Relaxed structures: ZrIrSn

In ZrIrSn, one Sn atom in 12 was replaced by Al or Cd. All runs used one cell of 36 atoms, in which the atoms and the lattice relaxed.

Al substituting for Sn in ZrIrSn (P-62c), 1 in 12, relaxed in r2SCAN:
{"group": "C2", "cell": {"a": 12.758, "b": 7.312, "c": 14.714, "beta": 90.05}, "sites": [["Al", "2a", 0, 0.2655, 0], ["Ir", "4c", 0.0004, 0.9997, 0.6266], ["Ir", "4c", 0.001, 0.0073, 0.8797], ["Ir", "4c", 0.1604, 0.4901, 0.0157], ["Ir", "4c", 0.1665, 0.4992, 0.2313], ["Ir", "4c", 0.1669, 0.4991, 0.5188], ["Ir", "4c", 0.1669, 0.4975, 0.7311], ["Sn", "2b", 0, 0.2697, 0.5], ["Sn", "4c", 0.0005, 0.27, 0.7514], ["Sn", "4c", 0.1344, 0.8661, 0.2471], ["Sn", "4c", 0.1346, 0.8637, 0.753], ["Sn", "4c", 0.1347, 0.8652, 0.4998], ["Sn", "4c", 0.1368, 0.8657, 0.0001], ["Zr", "4c", 0.0083, 0.606, 0.3736], ["Zr", "4c", 0.0098, 0.5975, 0.8795], ["Zr", "4c", 0.191, 0.2179, 0.877], ["Zr", "4c", 0.1925, 0.2124, 0.3744], ["Zr", "4c", 0.1969, 0.1911, 0.1235], ["Zr", "4c", 0.2025, 0.1839, 0.6261]]}

Al substituting for Sn in ZrIrSn (P-62c), 1 in 12, relaxed in PBEsol:
{"group": "C2", "cell": {"a": 12.707, "b": 7.286, "c": 14.509, "beta": 90.05}, "sites": [["Al", "2a", 0, 0.2665, 0], ["Ir", "4c", 0.0003, 0.9998, 0.6263], ["Ir", "4c", 0.0008, 0.007, 0.8796], ["Ir", "4c", 0.1608, 0.4905, 0.0159], ["Ir", "4c", 0.1666, 0.4994, 0.2313], ["Ir", "4c", 0.1669, 0.4993, 0.5189], ["Ir", "4c", 0.167, 0.4978, 0.7311], ["Sn", "2b", 0, 0.2707, 0.5], ["Sn", "4c", 0.0005, 0.2707, 0.7513], ["Sn", "4c", 0.1346, 0.8659, 0.2473], ["Sn", "4c", 0.1347, 0.8636, 0.7529], ["Sn", "4c", 0.1351, 0.8649, 0.4998], ["Sn", "4c", 0.1372, 0.865, 0.0001], ["Zr", "4c", 0.0092, 0.6059, 0.3737], ["Zr", "4c", 0.0104, 0.598, 0.8793], ["Zr", "4c", 0.1909, 0.2179, 0.8769], ["Zr", "4c", 0.1923, 0.2138, 0.3744], ["Zr", "4c", 0.1978, 0.1893, 0.1237], ["Zr", "4c", 0.203, 0.1826, 0.626]]}

Al substituting for Sn in ZrIrSn (P-62c), 1 in 12, relaxed in HSE06:
{"group": "C2", "cell": {"a": 12.731, "b": 7.3, "c": 14.585, "beta": 90.05}, "sites": [["Al", "2a", 0, 0.2688, 0], ["Ir", "4c", 0.0003, 0.9997, 0.6267], ["Ir", "4c", 0.0008, 0.0069, 0.8814], ["Ir", "4c", 0.161, 0.4906, 0.0162], ["Ir", "4c", 0.1665, 0.4993, 0.2315], ["Ir", "4c", 0.1668, 0.4977, 0.7313], ["Ir", "4c", 0.1668, 0.4991, 0.5186], ["Sn", "2b", 0, 0.2696, 0.5], ["Sn", "4c", 0.0005, 0.2691, 0.7519], ["Sn", "4c", 0.1341, 0.8663, 0.2467], ["Sn", "4c", 0.1343, 0.8644, 0.7536], ["Sn", "4c", 0.1347, 0.8651, 0.4998], ["Sn", "4c", 0.1376, 0.8641, 0], ["Zr", "4c", 0.008, 0.6058, 0.3735], ["Zr", "4c", 0.0099, 0.5972, 0.8793], ["Zr", "4c", 0.191, 0.2183, 0.8772], ["Zr", "4c", 0.1928, 0.2122, 0.3743], ["Zr", "4c", 0.1973, 0.1907, 0.1235], ["Zr", "4c", 0.2023, 0.1843, 0.6262]]}

Cd substituting for Sn in ZrIrSn (P-62c), 1 in 12, relaxed in r2SCAN:
{"group": "C2", "cell": {"a": 12.761, "b": 7.37, "c": 14.679, "beta": 90.13}, "sites": [["Cd", "2a", 0, 0.7287, 0], ["Ir", "4c", 0, 0.9999, 0.3734], ["Ir", "4c", 0, 0.0057, 0.127], ["Ir", "4c", 0.1659, 0.5017, 0.2691], ["Ir", "4c", 0.1672, 0.5006, 0.4815], ["Ir", "4c", 0.1673, 0.4994, 0.7689], ["Ir", "4c", 0.1696, 0.4937, 0.9844], ["Sn", "2b", 0, 0.7306, 0.5], ["Sn", "4c", 0.0003, 0.7297, 0.7531], ["Sn", "4c", 0.1327, 0.1304, 0.0001], ["Sn", "4c", 0.1341, 0.1355, 0.5001], ["Sn", "4c", 0.1358, 0.1389, 0.2497], ["Sn", "4c", 0.1371, 0.135, 0.7503], ["Zr", "4c", 0.0084, 0.4001, 0.1218], ["Zr", "4c", 0.009, 0.3963, 0.6265], ["Zr", "4c", 0.1927, 0.7887, 0.6251], ["Zr", "4c", 0.193, 0.7881, 0.123], ["Zr", "4c", 0.2002, 0.8104, 0.8783], ["Zr", "4c", 0.2016, 0.8163, 0.3747]]}

Cd substituting for Sn in ZrIrSn (P-62c), 1 in 12, relaxed in PBEsol:
{"group": "C2", "cell": {"a": 12.722, "b": 7.348, "c": 14.445, "beta": 90.14}, "sites": [["Cd", "2a", 0, 0.7275, 0], ["Ir", "4c", 0, 0.0044, 0.8732], ["Ir", "4c", 0, 0.0001, 0.3734], ["Ir", "4c", 0.1658, 0.5018, 0.2687], ["Ir", "4c", 0.1671, 0.4996, 0.7687], ["Ir", "4c", 0.1671, 0.5007, 0.4816], ["Ir", "4c", 0.1694, 0.4945, 0.9848], ["Sn", "2b", 0, 0.7299, 0.5], ["Sn", "4c", 0.0002, 0.7289, 0.7527], ["Sn", "4c", 0.1332, 0.1314, 0.0001], ["Sn", "4c", 0.1346, 0.136, 0.5002], ["Sn", "4c", 0.1361, 0.1392, 0.2495], ["Sn", "4c", 0.1374, 0.1354, 0.7505], ["Zr", "4c", 0.0089, 0.3997, 0.122], ["Zr", "4c", 0.0097, 0.3962, 0.6265], ["Zr", "4c", 0.1921, 0.7871, 0.1227], ["Zr", "4c", 0.1924, 0.7877, 0.6252], ["Zr", "4c", 0.2, 0.8112, 0.8782], ["Zr", "4c", 0.202, 0.8175, 0.3746]]}

Cd substituting for Sn in ZrIrSn (P-62c), 1 in 12, relaxed in HSE06:
{"group": "C2", "cell": {"a": 12.754, "b": 7.368, "c": 14.512, "beta": 90.12}, "sites": [["Cd", "2a", 0, 0.728, 0], ["Ir", "4c", 0, 0, 0.3732], ["Ir", "4c", 0.0001, 0.0059, 0.8729], ["Ir", "4c", 0.1657, 0.5018, 0.2673], ["Ir", "4c", 0.167, 0.5009, 0.4812], ["Ir", "4c", 0.1672, 0.4993, 0.7687], ["Ir", "4c", 0.17, 0.4931, 0.986], ["Sn", "2b", 0, 0.7308, 0.5], ["Sn", "4c", 0.0003, 0.7297, 0.7533], ["Sn", "4c", 0.1328, 0.1306, 0.0002], ["Sn", "4c", 0.1343, 0.1357, 0.5001], ["Sn", "4c", 0.136, 0.139, 0.2496], ["Sn", "4c", 0.1372, 0.1352, 0.7504], ["Zr", "4c", 0.0076, 0.3991, 0.1218], ["Zr", "4c", 0.0088, 0.3969, 0.6267], ["Zr", "4c", 0.1929, 0.7888, 0.6253], ["Zr", "4c", 0.1929, 0.7891, 0.1228], ["Zr", "4c", 0.1995, 0.8096, 0.8786], ["Zr", "4c", 0.2016, 0.8158, 0.3744]]}

Cd substituting for Sn in ZrIrSn (P-62c), 1 in 12, relaxed in HISS:
{"group": "C2", "cell": {"a": 12.717, "b": 7.348, "c": 14.466, "beta": 90.12}, "sites": [["Cd", "2a", 0, 0.7282, 0], ["Ir", "4c", 0, 0, 0.6268], ["Ir", "4c", 0.0002, 0.0063, 0.8727], ["Ir", "4c", 0.1657, 0.5017, 0.2667], ["Ir", "4c", 0.167, 0.5008, 0.4809], ["Ir", "4c", 0.1672, 0.4992, 0.7688], ["Ir", "4c", 0.1702, 0.4925, 0.9863], ["Sn", "2b", 0, 0.731, 0.5], ["Sn", "4c", 0.0004, 0.7298, 0.7534], ["Sn", "4c", 0.1326, 0.1305, 0.0002], ["Sn", "4c", 0.1342, 0.1356, 0.5001], ["Sn", "4c", 0.1359, 0.1389, 0.2496], ["Sn", "4c", 0.1372, 0.1352, 0.7503], ["Zr", "4c", 0.0074, 0.399, 0.1219], ["Zr", "4c", 0.0091, 0.3973, 0.6267], ["Zr", "4c", 0.1929, 0.7893, 0.1227], ["Zr", "4c", 0.193, 0.7885, 0.6254], ["Zr", "4c", 0.1996, 0.8098, 0.8787], ["Zr", "4c", 0.2018, 0.8159, 0.3743]]}
